Relaxed structures: Fe2PtNi9

In Fe2PtNi9, a fraction x of the Fe atoms was replaced by Mn. Every composition used one cell of 12 atoms with 2 of these sites, and the atoms and the lattice relaxed.

Fe2PtNi9 (Cmmm), spin-polarized, relaxed in r2SCAN (VASP):
{"group": "Cmmm", "cell": {"a": 5.039, "b": 15.126, "c": 3.531}, "sites": [["Fe", "4i", 0, 0.3326, 0], ["Ni", "2b", 0, 0.5, 0], ["Ni", "4f", 0.25, 0.25, 0.5], ["Ni", "4i", 0, 0.1702, 0], ["Ni", "8q", 0.2443, 0.4125, 0.5], ["Pt", "2a", 0, 0, 0]]}

MnFePtNi9 (Amm2), spin-polarized, relaxed in r2SCAN (VASP):
{"group": "Amm2", "cell": {"a": 3.554, "b": 5.052, "c": 15.171}, "sites": [["Fe", "2a", 0, 0, 0.3321], ["Mn", "2a", 0, 0, 0.6679], ["Ni", "2a", 0, 0, 0.1694], ["Ni", "2a", 0, 0, 0.4988], ["Ni", "2a", 0, 0, 0.832], ["Ni", "4e", 0.5, 0.2443, 0.4131], ["Ni", "4e", 0.5, 0.2467, 0.2513], ["Ni", "4e", 0.5, 0.2472, 0.5854], ["Pt", "2a", 0, 0, 0.0001]]}
